Relaxed structures: Ti3ZnAl

In Ti3ZnAl, one Al atom in 6 was replaced by Si, In or Hg. All runs used one cell of 30 atoms, in which the atoms and the lattice relaxed.

Ti3ZnAl (C2/c), relaxed in r2SCAN:
{"group": "C2/c", "cell": {"a": 3.926, "b": 20.716, "c": 3.926, "beta": 90.2}, "sites": [["Al", "4e", 0, 0.3477, 0.25], ["Ti", "4e", 0, 0.0507, 0.75], ["Ti", "4e", 0, 0.2501, 0.75], ["Ti", "4e", 0, 0.449, 0.75], ["Zn", "4e", 0, 0.1523, 0.25]]}

Ti3ZnAl (C2/c), relaxed in PBEsol:
{"group": "C2/c", "cell": {"a": 3.889, "b": 20.595, "c": 3.893, "beta": 90.2}, "sites": [["Al", "4e", 0, 0.3479, 0.25], ["Ti", "4e", 0, 0.0504, 0.75], ["Ti", "4e", 0, 0.2502, 0.75], ["Ti", "4e", 0, 0.4491, 0.75], ["Zn", "4e", 0, 0.1522, 0.25]]}

Ti3ZnAl (C2/c), relaxed in HSE06:
{"group": "C2/c", "cell": {"a": 3.941, "b": 20.756, "c": 3.936, "beta": 90.05}, "sites": [["Al", "4e", 0, 0.3477, 0.25], ["Ti", "4e", 0, 0.0488, 0.75], ["Ti", "4e", 0, 0.2501, 0.75], ["Ti", "4e", 0, 0.4509, 0.75], ["Zn", "4e", 0, 0.1522, 0.25]]}

Si substituting for Al in Ti3ZnAl (C2/c), 1 in 6, relaxed in r2SCAN:
30
Lattice="-3.9681 0 3.9685 7.9459 0 3.9782 -1.9889 10.047 -3.9733" pbc="T T T"
Al -0.013 6.975 -1.009
Ti -1.986 9.023 -0.993
Ti 1.985 9.014 -0.991
Ti 0.001 1.044 0.993
Al -1.973 3.063 1.003
Al 1.975 3.063 0.983
Ti 0.001 5.022 0.993
Ti 3.991 4.972 1.003
Zn -1.998 6.977 0.98
Zn 2 6.977 1.006
Zn 5.958 6.985 0.998
Ti -3.967 9.029 0.991
Ti 0.001 8.998 0.993
Ti 3.968 9.029 0.995
Ti -1.983 1.048 2.977
Ti 1.994 1.091 2.999
Ti 5.953 1.091 2.965
Zn -3.95 3.056 2.994
Zn -0.016 3.056 2.96
Zn 3.974 3.053 2.982
Ti -1.983 5.019 2.977
Ti 1.994 4.972 3
Ti 5.953 4.972 2.964
Al 0.015 6.975 2.995
Al 3.974 6.974 2.982
Ti 1.988 9.023 2.979
Ti 0.024 1.084 4.971
Ti 3.955 1.084 4.962
Si 1.99 3.066 4.966
Ti 3.956 4.972 4.961

Si substituting for Al in Ti3ZnAl (C2/c), 1 in 6, relaxed in PBEsol:
30
Lattice="-3.8963 0 3.8947 7.8152 0 3.9173 -1.9595 10.1586 -3.906" pbc="T T T"
Al -0.013 7.061 -0.989
Ti -1.953 9.143 -0.978
Ti 1.95 9.143 -0.972
Ti 0.002 1.039 0.976
Al -1.935 3.089 0.986
Al 1.939 3.089 0.965
Ti 3.921 5.018 0.989
Ti 0.002 5.073 0.976
Zn -1.961 7.056 0.962
Zn 1.964 7.056 0.989
Zn 5.858 7.058 0.987
Ti -3.899 9.142 0.969
Ti 0.002 9.124 0.976
Ti 3.903 9.142 0.982
Ti -1.946 1.047 2.923
Ti 1.963 1.099 2.948
Ti 5.856 1.099 2.921
Zn -3.884 3.088 2.932
Zn -0.008 3.088 2.914
Zn 3.909 3.085 2.934
Ti 1.962 5.013 2.947
Ti 5.857 5.013 2.922
Ti -1.946 5.066 2.923
Al 0.016 7.061 2.94
Al 3.909 7.055 2.934
Ti 1.956 9.143 2.929
Ti 0.026 1.088 4.883
Ti 3.897 1.088 4.88
Si 1.961 3.096 4.882
Ti 3.898 5.018 4.88

In substituting for Al in Ti3ZnAl (C2/c), 1 in 6, relaxed in r2SCAN:
30
Lattice="-3.9344 0 3.9359 7.878 0 3.945 -1.9718 10.4276 -3.9405" pbc="T T T"
Ti -1.967 5.288 -0.965
Al 0.01 7.261 -0.974
Ti -1.967 9.345 -0.984
Ti 1.968 9.35 -0.983
Ti 0.001 1.031 0.985
Al -1.984 3.179 0.968
Al 1.985 3.179 1.002
Ti 0.001 5.242 0.985
Ti -3.916 5.292 0.985
Ti 3.917 5.292 0.985
Zn -1.96 7.261 0.992
Zn 1.961 7.261 0.978
Zn 5.907 7.256 0.989
Ti -3.937 9.34 0.982
Ti 0.001 9.346 0.985
Ti 3.939 9.34 0.987
Ti 1.97 1.004 2.932
Zn -0.037 3.179 2.914
Ti 1.969 5.288 2.934
Al -0.009 7.261 2.943
Ti -1.966 1.043 2.953
Ti 5.91 1.004 2.982
Zn -3.896 3.179 2.992
Zn 3.94 3.183 2.957
Ti -1.966 5.236 2.953
Al 3.94 7.267 2.957
Ti 1.968 9.345 2.953
Ti -0.019 0.995 4.921
Ti 3.964 0.995 4.93
In 1.973 3.172 4.925

In substituting for Al in Ti3ZnAl (C2/c), 1 in 6, relaxed in PBEsol:
30
Lattice="-3.8964 0 3.901 7.802 0 3.9101 -1.9528 10.3677 -3.9056" pbc="T T T"
Ti -1.948 5.249 -0.956
Al 0.01 7.223 -0.965
Ti -1.949 9.299 -0.976
Ti 1.949 9.304 -0.974
Ti 0.001 1.024 0.976
Al -1.964 3.156 0.96
Al 1.965 3.156 0.992
Ti 0.001 5.207 0.976
Ti -3.878 5.255 0.976
Ti 3.879 5.255 0.976
Zn -1.941 7.221 0.982
Zn 1.943 7.221 0.97
Zn 5.85 7.215 0.981
Ti -3.9 9.291 0.973
Ti 0.001 9.3 0.976
Ti 3.901 9.291 0.979
Ti -1.947 1.037 2.927
Ti 1.951 1.001 2.906
Zn -0.034 3.159 2.89
Zn 3.902 3.161 2.931
Ti -1.947 5.2 2.927
Ti 1.95 5.249 2.908
Al -0.008 7.223 2.917
Al 3.902 7.228 2.931
Ti 1.95 9.299 2.928
Ti 5.853 1.001 2.956
Zn -3.861 3.159 2.963
Ti -0.019 0.991 4.877
Ti 3.926 0.991 4.886
In 1.954 3.15 4.882

In substituting for Al in Ti3ZnAl (C2/c), 1 in 6, relaxed in HSE06:
30
Lattice="-3.9616 0 3.9572 7.9218 0 3.9557 -1.9801 10.3996 -3.9564" pbc="T T T"
Ti -1.978 5.281 -0.968
Al 0.008 7.238 -0.979
Ti 1.981 9.349 -0.989
Ti -1.977 9.355 -0.984
Ti 0 0.988 0.989
Al -1.996 3.17 0.975
Al 1.995 3.17 1.004
Ti 0 5.239 0.989
Ti -3.941 5.284 0.993
Ti 3.941 5.284 0.985
Zn -1.973 7.243 0.997
Zn 1.973 7.243 0.981
Zn 5.942 7.242 0.988
Ti 0 9.348 0.989
Ti -3.958 9.351 0.993
Ti 3.958 9.351 0.986
Ti 1.977 0.964 2.942
Zn -0.037 3.168 2.93
Ti 1.978 5.281 2.947
Ti -1.981 0.996 2.968
Ti 5.944 0.964 2.992
Zn -3.925 3.168 3.005
Zn 3.961 3.172 2.967
Ti -1.981 5.234 2.968
Al -0.009 7.238 2.957
Al 3.961 7.245 2.967
Ti 1.977 9.355 2.962
Ti -0.024 0.957 4.943
Ti 3.984 0.957 4.949
In 1.98 3.158 4.946

Hg substituting for Al in Ti3ZnAl (C2/c), 1 in 6, relaxed in r2SCAN:
30
Lattice="-3.9652 0 3.966 7.9372 0 3.9728 -1.986 10.2427 -3.9694" pbc="T T T"
Ti -1.983 5.173 -0.973
Al 0.007 7.126 -0.986
Ti -1.982 9.185 -0.992
Ti 1.983 9.188 -0.991
Ti 0.001 1.03 0.992
Al -1.995 3.124 0.979
Al 1.996 3.124 1.005
Ti 0.001 5.142 0.992
Ti -3.947 5.175 0.991
Ti 3.949 5.175 0.993
Zn -1.978 7.13 0.998
Zn 1.979 7.13 0.986
Zn 5.952 7.123 0.995
Ti -3.967 9.18 0.991
Ti 0.001 9.18 0.992
Ti 3.968 9.18 0.993
Zn -0.036 3.122 2.937
Ti -1.982 1.041 2.975
Ti 1.985 1.004 2.953
Ti 5.953 1.004 3.003
Zn -3.928 3.122 3.013
Zn 3.969 3.121 2.978
Ti -1.982 5.135 2.975
Ti 1.985 5.173 2.957
Al -0.005 7.126 2.97
Al 3.969 7.128 2.978
Ti 1.983 9.185 2.976
Ti -0.021 0.998 4.958
Ti 3.994 0.998 4.965
Hg 1.987 3.116 4.961

Hg substituting for Al in Ti3ZnAl (C2/c), 1 in 6, relaxed in PBEsol:
30
Lattice="-3.9161 0 3.9197 7.8354 0 3.9229 -1.9597 10.2534 -3.9213" pbc="T T T"
Ti -1.958 5.171 -0.96
Al 0.007 7.138 -0.973
Ti -1.958 9.205 -0.98
Ti 1.958 9.208 -0.98
Ti 0 1.026 0.98
Al -1.97 3.121 0.968
Al 1.971 3.121 0.992
Ti 0 5.14 0.98
Ti -3.898 5.174 0.98
Ti 3.898 5.174 0.98
Zn -1.953 7.138 0.986
Zn 1.954 7.138 0.974
Zn 5.876 7.129 0.982
Ti -3.917 9.198 0.98
Ti 0 9.203 0.98
Ti 3.917 9.198 0.98
Ti -1.958 1.038 2.94
Ti 1.96 1.006 2.92
Zn -0.031 3.123 2.907
Zn 3.918 3.122 2.942
Ti -1.958 5.133 2.94
Ti 1.958 5.171 2.92
Al -0.007 7.138 2.933
Al 3.918 7.14 2.942
Ti 1.959 9.205 2.94
Ti 5.876 1.006 2.963
Zn -3.884 3.123 2.974
Ti -0.02 0.997 4.899
Ti 3.94 0.997 4.904
Hg 1.96 3.12 4.901

Hg substituting for Al in Ti3ZnAl (C2/c), 1 in 6, relaxed in HSE06:
30
Lattice="-3.959 0 3.9606 7.9131 0 3.9557 -1.9771 10.3779 -3.9582" pbc="T T T"
Ti -1.979 5.258 -0.972
Al 0.005 7.22 -0.984
Ti -1.981 9.349 -0.989
Ti 1.979 9.339 -0.991
Ti 0 0.988 0.99
Al -1.994 3.162 0.976
Al 1.993 3.162 1.003
Ti 0 5.225 0.99
Ti -3.942 5.261 0.992
Ti 3.941 5.261 0.988
Zn -1.974 7.224 0.996
Zn 1.973 7.224 0.983
Zn 5.936 7.224 0.987
Ti -3.956 9.341 0.993
Ti 0 9.337 0.99
Ti 3.955 9.341 0.986
Zn -0.035 3.163 2.935
Ti -1.98 0.997 2.97
Ti 1.978 0.965 2.952
Ti 5.935 0.965 2.984
Zn -3.925 3.163 3.005
Zn 3.956 3.164 2.968
Ti -1.98 5.218 2.97
Ti 1.978 5.258 2.952
Al -0.006 7.22 2.963
Al 3.956 7.222 2.968
Ti 1.98 9.349 2.969
Ti -0.018 0.958 4.949
Ti 3.971 0.958 4.947
Hg 1.977 3.153 4.948
